Relaxed structures: LaIrRhAs2

In LaIrRhAs2, one As atom in 12 (4-fold site) was replaced by Si or P. All runs used one cell of 30 atoms, in which the atoms and the lattice relaxed.

LaIrRhAs2 (Cmme), relaxed in r2SCAN:
{"group": "Cmme", "cell": {"a": 6.164, "b": 6.171, "c": 9.855}, "sites": [["As", "4b", 0.25, 0, 0.5], ["As", "4g", 0, 0.25, 0.8652], ["Ir", "4g", 0, 0.25, 0.6146], ["La", "4g", 0, 0.25, 0.255], ["Rh", "4a", 0.25, 0, 0]]}

LaIrRhAs2 (Cmme), relaxed in PBEsol:
{"group": "Cmme", "cell": {"a": 6.092, "b": 6.098, "c": 9.852}, "sites": [["As", "4b", 0.25, 0, 0.5], ["As", "4g", 0, 0.25, 0.8658], ["Ir", "4g", 0, 0.25, 0.6178], ["La", "4g", 0, 0.25, 0.2545], ["Rh", "4a", 0.25, 0, 0]]}

Si substituting for As (4-fold site) in LaIrRhAs2 (Cmme), 1 in 12, relaxed in r2SCAN:
{"group": "C222", "cell": {"a": 6.148, "b": 18.377, "c": 9.896}, "sites": [["As", "2c", 0, 0.5, 0.5], ["As", "4h", 0, 0.1647, 0.5], ["As", "4h", 0, 0.3345, 0.5], ["As", "4k", 0.25, 0.25, 0.8639], ["As", "8l", 0.2493, 0.0836, 0.1349], ["Ir", "4k", 0.25, 0.25, 0.6129], ["Ir", "8l", 0.2467, 0.0811, 0.3843], ["La", "4k", 0.25, 0.25, 0.2565], ["La", "8l", 0.249, 0.0833, 0.7445], ["Rh", "2a", 0, 0, 0], ["Rh", "2b", 0, 0.5, 0], ["Rh", "4g", 0, 0.1669, 0], ["Rh", "4g", 0, 0.3333, 0], ["Si", "2d", 0, 0, 0.5]]}

Si substituting for As (4-fold site) in LaIrRhAs2 (Cmme), 1 in 12, relaxed in PBEsol:
{"group": "C222", "cell": {"a": 6.074, "b": 18.18, "c": 9.887}, "sites": [["As", "2c", 0, 0.5, 0.5], ["As", "4h", 0, 0.1651, 0.5], ["As", "4h", 0, 0.3344, 0.5], ["As", "4k", 0.25, 0.25, 0.8647], ["As", "8l", 0.2494, 0.0837, 0.1346], ["Ir", "4k", 0.25, 0.25, 0.6168], ["Ir", "8l", 0.2467, 0.0813, 0.3819], ["La", "4k", 0.25, 0.25, 0.2557], ["La", "8l", 0.2491, 0.0833, 0.745], ["Rh", "2a", 0, 0, 0], ["Rh", "2b", 0, 0.5, 0], ["Rh", "4g", 0, 0.1668, 0], ["Rh", "4g", 0, 0.3333, 0], ["Si", "2d", 0, 0, 0.5]]}

P substituting for As (4-fold site) in LaIrRhAs2 (Cmme), 1 in 12, relaxed in r2SCAN:
{"group": "C222", "cell": {"a": 6.155, "b": 18.458, "c": 9.831}, "sites": [["As", "2c", 0, 0.5, 0.5], ["As", "4h", 0, 0.167, 0.5], ["As", "4h", 0, 0.3348, 0.5], ["As", "4k", 0.25, 0.25, 0.865], ["As", "8l", 0.2497, 0.4165, 0.1363], ["Ir", "4k", 0.25, 0.25, 0.6139], ["Ir", "8l", 0.2426, 0.0808, 0.3892], ["La", "4k", 0.25, 0.25, 0.2557], ["La", "8l", 0.2492, 0.0829, 0.7435], ["P", "2d", 0, 0, 0.5], ["Rh", "2a", 0, 0, 0], ["Rh", "2b", 0, 0.5, 0], ["Rh", "4g", 0, 0.1662, 0], ["Rh", "4g", 0, 0.3332, 0]]}

P substituting for As (4-fold site) in LaIrRhAs2 (Cmme), 1 in 12, relaxed in PBEsol:
{"group": "C222", "cell": {"a": 6.085, "b": 18.245, "c": 9.816}, "sites": [["As", "2c", 0, 0.5, 0.5], ["As", "4h", 0, 0.1671, 0.5], ["As", "4h", 0, 0.3348, 0.5], ["As", "4k", 0.25, 0.25, 0.8658], ["As", "8l", 0.2497, 0.4165, 0.1359], ["Ir", "4k", 0.25, 0.25, 0.6172], ["Ir", "8l", 0.2423, 0.0808, 0.3864], ["La", "4k", 0.25, 0.25, 0.2551], ["La", "8l", 0.2496, 0.0829, 0.744], ["P", "2d", 0, 0, 0.5], ["Rh", "2a", 0, 0, 0], ["Rh", "2b", 0, 0.5, 0], ["Rh", "4g", 0, 0.1662, 0], ["Rh", "4g", 0, 0.3333, 0]]}
